Computed properties of Hf2ZrNi3PdAs4 (Cm)

This crystal was built from Hf2ZrNi4Sb4 (I-42m) by replacing Sb by As, then replacing 25% of the Ni by Pd in an ordered pattern.

Structure relaxed by HSE06 in our DFT code. Relaxed separately: r2SCAN (our DFT code) and r2SCAN+rVV10 (our DFT code).

Computing times, on virtual CPUs of a shared AMD EPYC server
Method | k-points | One run
HSE06 (our DFT code) | 6×6×6 | 2.7 min on 8 CPUs
HSE06 (VASP) | 3×3×3 | not given
r2SCAN (our DFT code) | 6×6×6 | 2.5 min on 2 CPUs
r2SCAN+rVV10 (our DFT code) | 6×6×6 | 2.2 min on 1 CPU
B1WC (VASP) | 3×3×3 | not given
One run is the wall time to compute the 11-atom cell from scratch, at fixed geometry with those k-points, plus any analysis of its bands, orbitals and charges, which differs between methods. Semilocal runs correct the energies, forces and stresses of HSE06 (VASP) for a coarse k-mesh, and a single run's time leaves them out.

The properties listed below are for a state with no moment on Ni.

{"space_group": "Cm (No. 8)", "abc_angstrom": [8.225, 8.271, 7.009], "angles": [90, 124.75, 90], "sites": [["Pd", "2a", 0.6191, 0, 0.761], ["Ni", "4b", 0.1268, 0.2532, 0.2502], ["Ni", "2a", 0.1224, 0, 0.7463], ["Zr", "2a", 0.0055, 0, 0.0062], ["As", "4b", 0.259, 0.2372, 0.0056], ["As", "2a", 0.7482, 0, 0.4848], ["As", "2a", 0.2417, 0, 0.5], ["Hf", "4b", 0.4957, 0.2531, 0.495]]}

At 0 K, PBEsol in our DFT code finds no imaginary vibration at the zone centre. Its HSE06 energy of mixing from Hf2ZrNi4As4 and Hf2ZrPd4As4 in the I-42m structure is +6 meV/atom.

Band gap (eV): HSE06 gives 0.61, r2SCAN gives 0.49, r2SCAN+rVV10 gives 0.46
Formation energy (eV/atom): HSE06 gives −0.854, r2SCAN gives −0.778, r2SCAN+rVV10 gives −0.771
Volume per atom (Å³): HSE06 gives 17.81, r2SCAN gives 17.91, r2SCAN+rVV10 gives 17.71
Harmonic-mean electron mass (m_e): r2SCAN gives 0.620, r2SCAN+rVV10 gives 0.616

In HSE06 the gap is indirect. The hybrid B1WC in the program VASP disagrees on the band gap, giving 0.88 eV. The machine-learned potential MACE-MPA-0+D3(BJ) has no result, as it relaxes the crystal to another structure.